Relaxed structures: Al5P3Sb2

One point defect at a time was put into Al5P3Sb2: P vacancy (site 1 of 2); Al-on-P antisite (site 2 of 2); Sb interstitial. The perfect cell has 50 atoms. Its lattice was held, and the atoms relaxed.

Al5P3Sb2 (Imm2), relaxed in r2SCAN:
{"group": "Imm2", "cell": {"a": 4.063, "b": 20.309, "c": 5.753}, "sites": [["Al", "2b", 0, 0.5, 0.9788], ["Al", "4d", 0, 0.1, 0.0332], ["Al", "4d", 0, 0.29, 0.978], ["P", "2a", 0, 0, 0.2535], ["P", "4d", 0, 0.2011, 0.2489], ["Sb", "4d", 0, 0.3956, 0.2486]]}

A neutral P vacancy (site 1 of 2) in Al5P3Sb2 (Imm2), 50-atom cell, relaxed in r2SCAN:
49
Lattice="-8.1261 0 5.7525 6.0946 10.1546 2.8763 -6.0946 10.1546 -2.8763" pbc="T T T"
Al -4.094 4.305 -0.083
Al -4.016 16.064 -0.142
Al -8.097 8.115 0.132
Al -8.129 12.135 0.134
Al -4.154 12.156 0.091
Al 0.048 8.124 0.213
Al -4.008 8.162 0.192
Al -0.079 12.187 0.169
Sb -0.09 1.92 1.221
Sb -4.115 2.136 1.421
P 0.021 6.042 1.432
P -8.112 6.087 1.442
P -8.096 10.122 1.447
P -0.065 10.182 1.446
P -4.077 14.217 1.39
Sb 0.065 18.158 1.401
P -4.071 6.126 1.457
P -4.078 10.185 1.453
P -0.033 14.195 1.48
Al 2.127 10.409 2.431
Al -2.021 5.878 2.738
Al -10.135 10.136 2.73
Al -6.08 14.423 2.724
Al -6.069 5.983 2.825
Al -6.086 10.145 2.797
Al -2.068 10.188 2.796
Al -2.081 14.352 2.821
Al -5.961 18.306 2.924
Al -6.157 2.028 3.059
Sb 2.168 8.202 4.082
P -6.06 16.255 4.247
P -2.011 4.043 4.262
P -10.211 4.103 4.336
P -6.102 4.104 4.295
Sb -10.099 8.023 4.301
Sb -1.991 8.029 4.295
Sb -10.212 12.282 4.254
Sb -6.142 12.291 4.319
P -10.095 16.2 4.306
P -6.036 20.276 4.262
Sb -5.891 8.128 4.511
Sb -2.256 12.207 4.5
Al -8.152 4.221 5.625
Al -4.048 4.271 5.576
Al -8.093 15.993 5.638
Al -4.066 16.033 5.604
Al -3.764 8.277 6.265
Al -4.359 12.027 6.286
Al -2.118 9.887 8.161

A neutral P vacancy (site 1 of 2) in Al5P3Sb2 (Imm2), 50-atom cell, relaxed in PBEsol (doubtful: it relaxed to a cell whose proportions differ from the given one's by over 8%):
49
Lattice="-8.1089 0 5.7347 6.0817 10.1275 2.8673 -6.0817 10.1275 -2.8673" pbc="T T T"
Al -4.003 16.01 -0.15
Al -4.082 4.305 -0.087
Al -8.076 8.093 0.127
Al -8.114 12.093 0.13
Al -4.158 12.124 0.082
Al -3.99 8.147 0.193
Al 0.056 8.102 0.217
Al -0.077 12.149 0.169
Sb -0.102 1.907 1.193
Sb -4.113 2.127 1.409
P 0.018 6.031 1.436
P -8.094 6.076 1.439
P -8.076 10.09 1.447
P -4.064 14.174 1.387
Sb 0.074 18.11 1.389
P -4.065 6.119 1.457
P -0.065 10.149 1.454
P -4.069 10.166 1.452
P -0.032 14.148 1.482
Al 2.145 10.381 2.393
Al -2.02 5.851 2.728
Al -10.113 10.106 2.725
Al -6.065 14.394 2.708
Al -6.058 5.972 2.821
Al -6.07 10.122 2.795
Al -2.064 10.162 2.796
Al -2.078 14.312 2.818
Al -5.943 18.265 2.903
Al -6.151 2.022 3.051
Sb 2.171 8.187 4.046
P -2.004 4.018 4.249
Sb -10.192 12.265 4.234
P -6.048 16.221 4.231
P -6.092 4.092 4.282
Sb -10.066 7.985 4.284
Sb -2.007 7.995 4.289
Sb -6.112 12.274 4.313
P -10.073 16.174 4.286
P -6.027 20.223 4.257
Sb -5.851 8.112 4.517
Sb -2.281 12.173 4.509
Al -4.037 4.28 5.547
Al -8.137 4.221 5.602
Al -8.078 15.939 5.613
Al -4.058 15.971 5.578
Al -3.749 8.297 6.287
Al -4.36 11.949 6.308
P -4.109 14.201 7.184
Al -2.139 9.858 8.109

A neutral Al-on-P antisite (site 2 of 2) in Al5P3Sb2 (Imm2), 50-atom cell, spin-polarized, relaxed in PBEsol (doubtful):
50
Lattice="-8.1089 0 5.7347 6.0817 10.1275 2.8673 -6.0817 10.1275 -2.8673" pbc="T T T"
Al -4.045 4.268 -0.107
Al 0.01 12.172 0.148
Al -8.113 7.966 0.154
Al -4.07 8.092 0.197
Al 0.007 8.099 0.204
Al -8.119 11.882 0.222
Al -4.036 12.142 0.171
Sb -4.052 2.117 1.429
Sb -0.014 2.109 1.43
P -4.053 10.124 1.44
P -0.012 10.144 1.416
P -3.917 14.188 1.387
P 0.051 14.195 1.411
Sb -4.077 18.144 1.408
Sb 0.005 18.119 1.394
P -4.061 6.063 1.456
P -0.03 6.061 1.458
P -8.105 9.905 1.466
P -12.145 10.147 1.472
Al -8.096 13.95 1.564
Al -6.096 5.876 2.74
Al 2.013 5.882 2.735
Al -6.083 10.133 2.734
Al -2.025 10.137 2.724
Al 1.992 10.148 2.733
Al -1.947 14.349 2.726
Al -5.885 14.542 2.682
Al -2.049 5.929 2.828
Al -10.117 10.133 2.754
Al -6.079 2.033 3.082
Al -6.063 18.266 3.082
Sb -10.119 12.336 4.203
Sb -6.086 12.324 4.197
P -6.22 4.083 4.296
Sb -10.132 8.023 4.322
Sb -6.07 8.017 4.3
Sb -2.024 8.069 4.334
Sb -2.028 12.233 4.29
P -2.026 16.112 4.298
P -6.031 16.241 4.329
Al -8.201 4.265 5.636
Al -4.234 4.424 5.553
Al -8.09 15.985 5.573
Al -4.034 16.02 5.63
Al -4.082 12.161 5.916
Al -4.064 8.148 5.953
P -4.074 6.123 7.197
P -4.072 10.164 7.207
P -4.094 14.2 7.155
Al -2.021 10.137 8.472

A neutral Sb interstitial in Al5P3Sb2 (Imm2), 50-atom cell, relaxed in r2SCAN:
51
Lattice="-8.1261 0 5.7525 6.0946 10.1546 2.8763 -6.0946 10.1546 -2.8763" pbc="T T T"
Al -4.066 4.277 -0.135
Al -4.066 16.033 -0.135
Al -3.985 8.061 0.135
Al -3.985 12.249 0.135
Al -8.165 8.084 0.182
Al -8.165 12.226 0.182
Al -0.105 8.068 0.314
Al -0.105 12.242 0.314
P -3.172 10.155 0.887
P -8.481 10.155 1.328
Sb -4.075 2.136 1.405
P -4.063 6.074 1.444
P 0.275 10.155 1.407
P -4.063 14.236 1.444
Sb -4.075 18.174 1.405
Sb 0.003 2.087 1.474
P -0.034 6.004 1.473
P -0.034 14.306 1.473
Sb 0.003 18.223 1.474
Al -6.113 5.892 2.734
Al -1.641 10.155 2.722
Al -6.113 14.417 2.734
Al -2.038 5.869 2.755
Al -10.36 10.155 2.755
Al 2.188 10.155 2.758
Al -2.038 14.441 2.755
Sb -4.511 10.155 2.958
Al -6.096 2.062 3.067
Al -7.025 10.155 3.097
Al -6.096 18.248 3.067
Sb -10.118 7.975 4.226
Sb -10.118 12.335 4.226
P -6.094 4.104 4.318
P -2.039 4.095 4.308
Sb -2.004 8.024 4.273
Sb -2.004 12.286 4.273
P -6.094 16.206 4.318
P -2.039 16.215 4.308
Sb -6.248 7.94 4.42
Sb -6.248 12.37 4.42
Al -8.133 4.233 5.637
Al -4.047 4.317 5.603
Al -4.047 15.992 5.603
Al -8.133 16.077 5.637
Al -4.071 8.141 5.892
Al -4.071 12.169 5.892
P -4.061 6.101 7.18
P -4.004 10.155 7.165
P -0.106 10.155 7.169
P -4.061 14.209 7.18
Al -2.053 10.155 8.508

A neutral Sb interstitial in Al5P3Sb2 (Imm2), 50-atom cell, relaxed in PBEsol:
51
Lattice="-8.1089 0 5.7347 6.0817 10.1275 2.8673 -6.0817 10.1275 -2.8673" pbc="T T T"
Al -4.05 4.277 -0.152
Al -4.05 15.979 -0.152
Al -3.984 8.044 0.148
Al -3.984 12.212 0.148
Al -8.145 8.056 0.181
Al -8.145 12.2 0.181
Al -0.124 8.054 0.317
Al -0.124 12.202 0.317
P -3.202 10.128 0.964
P -8.462 10.128 1.304
Sb -4.068 2.143 1.395
P -4.048 6.053 1.435
P 0.316 10.128 1.376
P -4.048 14.203 1.435
Sb -4.068 18.112 1.395
Sb 0.005 2.093 1.462
P -0.027 5.99 1.463
P -0.027 14.265 1.463
Sb 0.005 18.163 1.462
Al -6.09 5.846 2.697
Al -2.031 5.839 2.733
Al -10.341 10.128 2.729
Al -1.587 10.128 2.713
Al -6.09 14.41 2.697
Al -2.031 14.417 2.733
Al 2.206 10.128 2.759
Al -6.083 2.056 3.058
Sb -4.543 10.128 3.075
Al -6.083 18.2 3.058
Al -7.098 10.128 3.156
Sb -10.103 7.961 4.212
Sb -1.997 7.995 4.243
Sb -10.103 12.295 4.212
Sb -1.997 12.26 4.243
P -6.077 4.091 4.304
P -2.037 4.084 4.301
P -6.077 16.164 4.304
P -2.037 16.171 4.301
Sb -6.232 7.875 4.402
Sb -6.232 12.381 4.402
Al -8.109 4.231 5.608
Al -4.043 4.319 5.585
Al -4.043 15.937 5.585
Al -8.109 16.025 5.608
Al -4.053 8.117 5.867
Al -4.053 12.139 5.867
P -3.988 10.128 7.128
P -0.115 10.128 7.137
P -4.045 6.092 7.162
P -4.045 14.164 7.162
Al -2.05 10.128 8.481
